Trigonal BGaAlSb3 from first principles

BGaAlSb3 was built from InGaAlSb3 (P3m1; itself made from GaSb by substitution) by replacing In by B.

Method
Structure relaxed by PBEsol in the program VASP. Relaxed separately: the machine-learned potential PET-MAD-S 1.6.

Computing times, on virtual CPUs of a shared server
Method | k-points | One run
PBEsol (VASP) | 10×10×4 | 1.7 min on 1 CPU
PET-MAD-S 1.6 | n/a | under 1 s on 1 CPU
One run is the wall time to compute the 6-atom cell from scratch, at fixed geometry with those k-points, plus any analysis of its bands, orbitals and charges, which differs between methods.

The density of states is a broadened average over interpolated bands, and can be 20% or more from the value at the Fermi level itself.

Structure
The crystal is trigonal, P3m1 (No. 156), with a = 4.125 Å, c = 10.263 Å. Its sites are Al 1b (1/3, 2/3, 0.3449); Ga 1a (0, 0, 0.9894); B 1c (2/3, 1/3, 0.6717); Sb 1c (2/3, 1/3, 0.8936), 1b (1/3, 2/3, 0.6057), 1a (0, 0, 0.2447).

Properties
Formation energy (eV/atom): PBEsol gives 0.206, PET-MAD-S 1.6 gives 0.089
Volume per atom (Å³): PBEsol gives 25.21, PET-MAD-S 1.6 gives 25.38
Bulk modulus (GPa): PET-MAD-S 1.6 gives 60
Density of states at E_F (states/eV per atom): PBEsol gives 0.04

It has no band gap in PBEsol.

Stability
At 0 K, PET-MAD-S 1.6 finds no imaginary vibration in a supercell of 24 atoms. In PBEsol it is unstable against its elements.